Computed properties of Fe5Pt4Co (P4/mmm)

This crystal was derived from Fe5Pt4Ni (P4/mmm; itself made from FePt by substitution) by replacing Ni by Co.

Method
The geometry is from r2SCAN (our DFT code, 500 eV cutoff) under symmetry constraints. Single-point runs followed with PBEsol+SOC (VASP). Values from the hybrid HSE06 (our DFT code) and PBEsol (our DFT code) follow a separate relaxation.

Computing times, on virtual CPUs of a shared AMD EPYC server
Method | k-points | One run
r2SCAN (our DFT code) | 11×11×2 | 2.7 min on 1 CPU
PBEsol (our DFT code) | 11×11×2 | 89 s on 1 CPU
PBEsol+SOC (VASP) | 11×11×2 | not given
OFR2 (VASP) | 11×11×2 | not given
r2SCAN (our DFT code, second run) | 11×11×2 | 97 s on 1 CPU
HSEsol (our DFT code) | 10×10×2 | 2.2 min on 12 CPUs
HSE06 (our DFT code) | 10×10×2 | 2 min on 12 CPUs
PBEsol+DMFT (w2dynamics) | 12×12×2 | not given
One run is the wall time to compute the 10-atom cell from scratch, at fixed geometry with those k-points, plus any analysis of its bands, orbitals and charges, which differs between methods. DMFT's k-points and times are for primitive cells, which can have fewer atoms, and one run covers its bands and all the iterations of its loop.

r2SCAN tends to overstate a metal's moments. HSE06 tends to make a metal's bands too wide and its moments too large, so a GGA is often nearer to measurement. The density of states is a broadened average over interpolated bands, and can be 20% or more from the value at the Fermi level itself. Bulk Fe5Pt4Co was computed with parallel spins. At its relaxed geometry under PBEsol, the lower of two antiparallel starts ends within 15 meV per magnetic atom, so the true order is left open.

Properties
Property | r2SCAN | HSE06 | PBEsol | PBEsol+SOC
Formation energy (eV/atom) | −0.298 | −0.494 | −0.149 | n/a
Spin moment per atom (μB) | 1.91 | 2.02 | 1.72 | 1.77
Volume per atom (Å³) | 13.44 | 13.78 | 12.94 | n/a
Bulk modulus (GPa) | 214 | n/a | 228 | n/a
Density of states at E_F (states/eV per atom) | 0.54 | 0.41 | 0.77 | 0.79
Shear modulus (GPa) | 90 | n/a | 104 | n/a

It has no band gap in r2SCAN. It has none in HSEsol or HSE06 either. The force field EAM disagrees on the shear modulus, giving 49 GPa. Dynamical mean-field theory (PBEsol+DMFT in w2dynamics; U = 7.3 eV and J = 0.88 eV on Co d; U = 6.6 eV and J = 0.82 eV on Fe d) describes the paramagnet at 600 K. Such results depend on U and J. The paramagnet is a bad metal, in which d electrons of Fe scatter too strongly to form quasiparticles, so it has no mass enhancement. It has unscreened d moments of up to 2.7 μB.

Stability
At 0 K, PBEsol finds no imaginary vibration at the zone centre.

Structure
The crystal is tetragonal (P4/mmm). Its primitive cell in POSCAR format:
Fe5Pt4Co
1.0
0 2.752 0
0 0 2.752
17.7402 0 0
Fe Co Pt
5 1 4
Direct
0 0 0
0 0 0.2086
0 0 0.416
0 0 0.584
0 0 0.7914
0.5 0.5 0.5
0.5 0.5 0.104
0.5 0.5 0.3144
0.5 0.5 0.6856
0.5 0.5 0.896